Relaxed structures: MnIn

In MnIn, every Mn atom was replaced by Mg, Ti or Fe. Each began in the structure of MnIn, and the atoms and the lattice relaxed within its symmetry.

MnIn (P4/mmm), spin-polarized, relaxed in LDA (VASP):
{"group": "P4/mmm", "cell": {"a": 2.883, "c": 3.728}, "sites": [["In", "1d", 0.5, 0.5, 0.5], ["Mn", "1a", 0, 0, 0]]}

MnIn (P4/mmm), spin-polarized, relaxed in r2SCAN (VASP) (doubtful):
{"group": "P4/mmm", "cell": {"a": 3.027, "c": 4.067}, "sites": [["In", "1d", 0.5, 0.5, 0.5], ["Mn", "1a", 0, 0, 0]]}

MnIn (P4/mmm), spin-polarized, relaxed in TM (VASP):
{"group": "P4/mmm", "cell": {"a": 2.886, "c": 3.961}, "sites": [["In", "1d", 0.5, 0.5, 0.5], ["Mn", "1a", 0, 0, 0]]}

MnIn (P4/mmm), spin-polarized, relaxed in AM05 (SIESTA):
{"group": "P4/mmm", "cell": {"a": 2.934, "c": 3.882}, "sites": [["In", "1d", 0.5, 0.5, 0.5], ["Mn", "1a", 0, 0, 0]]}

MgIn (P4/mmm), relaxed in PBEsol (our DFT code):
{"group": "P4/mmm", "cell": {"a": 3.213, "c": 4.349}, "sites": [["In", "1d", 0.5, 0.5, 0.5], ["Mg", "1a", 0, 0, 0]]}

MgIn (P4/mmm), relaxed in LDA (VASP):
{"group": "P4/mmm", "cell": {"a": 3.17, "c": 4.287}, "sites": [["In", "1d", 0.5, 0.5, 0.5], ["Mg", "1a", 0, 0, 0]]}

MgIn (P4/mmm), relaxed in r2SCAN (VASP):
{"group": "P4/mmm", "cell": {"a": 3.216, "c": 4.365}, "sites": [["In", "1d", 0.5, 0.5, 0.5], ["Mg", "1a", 0, 0, 0]]}

MgIn (P4/mmm), relaxed in TM (VASP):
{"group": "P4/mmm", "cell": {"a": 3.184, "c": 4.341}, "sites": [["In", "1d", 0.5, 0.5, 0.5], ["Mg", "1a", 0, 0, 0]]}

MgIn (P4/mmm), relaxed in HSE06 (our DFT code):
{"group": "P4/mmm", "cell": {"a": 3.251, "c": 4.367}, "sites": [["In", "1d", 0.5, 0.5, 0.5], ["Mg", "1a", 0, 0, 0]]}

TiIn (P4/mmm), relaxed in PBEsol (our DFT code):
{"group": "P4/mmm", "cell": {"a": 2.957, "c": 4.212}, "sites": [["In", "1d", 0.5, 0.5, 0.5], ["Ti", "1a", 0, 0, 0]]}

TiIn (P4/mmm), relaxed in LDA (VASP):
{"group": "P4/mmm", "cell": {"a": 2.929, "c": 4.159}, "sites": [["In", "1d", 0.5, 0.5, 0.5], ["Ti", "1a", 0, 0, 0]]}

TiIn (P4/mmm), relaxed in TM (VASP):
{"group": "P4/mmm", "cell": {"a": 2.964, "c": 4.236}, "sites": [["In", "1d", 0.5, 0.5, 0.5], ["Ti", "1a", 0, 0, 0]]}

FeIn (P4/mmm), spin-polarized, unstable to distortion according to a learned potential, relaxed in PBEsol (our DFT code):
{"group": "P4/mmm", "cell": {"a": 3.154, "c": 3.089}, "sites": [["Fe", "1a", 0, 0, 0], ["In", "1d", 0.5, 0.5, 0.5]]}

FeIn (P4/mmm), spin-polarized, unstable to distortion according to a learned potential, relaxed in r2SCAN (VASP) (doubtful: it relaxed to a cell whose proportions differ from the given one's by over 8%):
{"group": "P4/mmm", "cell": {"a": 3.379, "c": 2.918}, "sites": [["Fe", "1a", 0, 0, 0], ["In", "1d", 0.5, 0.5, 0.5]]}

FeIn (P4/mmm), spin-polarized, unstable to distortion according to a learned potential, relaxed in AM05 (SIESTA):
{"group": "P4/mmm", "cell": {"a": 3.17, "c": 3.098}, "sites": [["Fe", "1a", 0, 0, 0], ["In", "1d", 0.5, 0.5, 0.5]]}

TiIn (P4/mmm), held on the lattice of MnIn, relaxed in PBEsol (our DFT code):
{"group": "P4/mmm", "cell": {"a": 2.902, "c": 3.868}, "sites": [["In", "1d", 0.5, 0.5, 0.5], ["Ti", "1a", 0, 0, 0]]}

TiIn (P4/mmm), held on the lattice of MnIn, relaxed in LDA (VASP):
{"group": "P4/mmm", "cell": {"a": 2.883, "c": 3.728}, "sites": [["In", "1d", 0.5, 0.5, 0.5], ["Ti", "1a", 0, 0, 0]]}

TiIn (P4/mmm), held on the lattice of MnIn, relaxed in r2SCAN (VASP):
{"group": "P4/mmm", "cell": {"a": 3.028, "c": 4.065}, "sites": [["In", "1d", 0.5, 0.5, 0.5], ["Ti", "1a", 0, 0, 0]]}

TiIn (P4/mmm), held on the lattice of MnIn, relaxed in TM (VASP):
{"group": "P4/mmm", "cell": {"a": 2.886, "c": 3.961}, "sites": [["In", "1d", 0.5, 0.5, 0.5], ["Ti", "1a", 0, 0, 0]]}

TiIn (P4/mmm), held on the lattice of MnIn, relaxed in HSE06 (our DFT code):
{"group": "P4/mmm", "cell": {"a": 3.083, "c": 4.266}, "sites": [["In", "1d", 0.5, 0.5, 0.5], ["Ti", "1a", 0, 0, 0]]}
